Relaxed structures: Al2O3

One point defect at a time was put into Al2O3: O vacancy; Al vacancy (site 3 of 3); O interstitial. The perfect cell has 40 atoms. Its lattice was held, and the atoms relaxed.

A neutral O vacancy in Al2O3 (R-3), 40-atom cell, relaxed in PBEsol (Quantum ESPRESSO):
39
Lattice="-4.8201 -2.7829 4.4864 0 -5.5658 -4.4864 4.8201 -2.7829 4.4864" pbc="T T T"
Al 2.402 -6.955 -2.241
Al 0 -2.784 -2.24
O 0.935 -7.009 -1.004
O -1.713 -5.65 -1.002
O 0.787 -4.034 -1.008
Al 0.002 -5.563 -0.357
Al 0.011 -8.352 0.025
Al -2.403 -4.173 0.006
Al 2.411 -4.174 0.004
Al -2.412 -6.958 0.348
Al 2.417 -6.963 0.359
Al -0.01 -2.769 0.365
O -3.187 -8.491 1.004
O 1.624 -8.469 1.037
O -0.694 -6.871 1.014
O 4.132 -6.87 1.007
O -3.342 -5.512 1.009
O 1.481 -5.514 1.012
O -0.772 -4.311 1.024
O 1.723 -2.695 1.004
O -0.924 -1.333 1.021
Al 0.011 -5.586 2.245
Al -2.388 -1.386 2.221
O 0.942 -9.801 3.476
O -1.715 -8.432 3.477
O 0.789 -6.817 3.48
O -1.452 -5.602 3.478
O 3.341 -5.617 3.482
O -4.125 -4.263 3.474
O -1.608 -2.648 3.474
O 3.179 -2.645 3.478
Al 2.282 -4.183 4.032
Al 0.005 -8.359 4.129
Al -2.407 -4.166 4.124
Al 4.805 -2.798 4.487
Al 0 -5.568 4.858
O -0.785 -7.098 5.496
O 1.713 -5.479 5.494
O -0.926 -4.122 5.499

A neutral Al vacancy (site 3 of 3) in Al2O3 (R-3), 40-atom cell, spin-polarized, relaxed in PBEsol (Quantum ESPRESSO):
{"group": "R3", "cell": {"a": 9.64, "c": 13.459}, "sites": [["Al", "3a", 0, 0, 0.3123], ["Al", "3a", 0, 0, 0.5113], ["Al", "3a", 0, 0, 0.9951], ["Al", "9b", 0.0019, 0.5001, 0.3053], ["Al", "9b", 0.1636, 0.8273, 0.8342], ["Al", "9b", 0.1668, 0.3344, 0.0276], ["Al", "9b", 0.1674, 0.8295, 0.3326], ["O", "9b", 0.0056, 0.6563, 0.4089], ["O", "9b", 0.0071, 0.1572, 0.4104], ["O", "9b", 0.0153, 0.2034, 0.7388], ["O", "9b", 0.0157, 0.8387, 0.9246], ["O", "9b", 0.0199, 0.3395, 0.9243], ["O", "9b", 0.1612, 0.6764, 0.927], ["O", "9b", 0.1664, 0.16, 0.5863], ["O", "9b", 0.1736, 0.0147, 0.0761]]}

A neutral O interstitial in Al2O3 (R-3), 40-atom cell, relaxed in PBEsol (Quantum ESPRESSO):
41
Lattice="-4.8201 -2.7829 4.4864 0 -5.5658 -4.4864 4.8201 -2.7829 4.4864" pbc="T T T"
O 0.393 -4.666 -1.684
O 0.924 -7.111 -0.992
O -1.805 -5.735 -0.972
O 1.066 -3.692 -0.869
Al -0.085 -5.73 -0.335
Al -2.412 -4.211 -0.016
Al 2.496 -4.193 0.124
Al 2.364 -6.998 0.304
Al -2.444 -6.986 0.357
Al -0.002 -2.744 0.413
O -3.181 -8.534 0.94
O 4.065 -6.826 0.864
O -0.749 -4.349 0.944
O 1.623 -8.525 1.008
O -0.713 -6.913 1.022
O -3.367 -5.544 1.014
O 1.456 -5.539 0.972
O 1.732 -2.683 1.049
O -0.942 -1.321 1.017
Al -2.412 -9.724 2.224
Al 0.007 -5.585 2.247
Al 4.788 -5.572 2.205
O 0.908 -9.818 3.434
O -1.761 -8.395 3.431
O -1.611 -2.68 3.444
O 3.175 -2.663 3.443
O 0.79 -6.847 3.464
O -1.415 -5.607 3.507
O 3.375 -5.643 3.477
O 0.722 -4.295 3.461
O -4.154 -4.199 3.451
Al -0.022 -8.379 4.062
Al -2.428 -4.185 4.094
Al 2.426 -4.191 4.118
Al -0.006 -2.848 4.486
Al 0.023 -5.567 4.838
O -0.759 -7.084 5.518
O 1.741 -5.512 5.476
O -0.909 -4.134 5.508
Al 2.386 -4.207 6.725
Al -0.02 -5.556 8.921
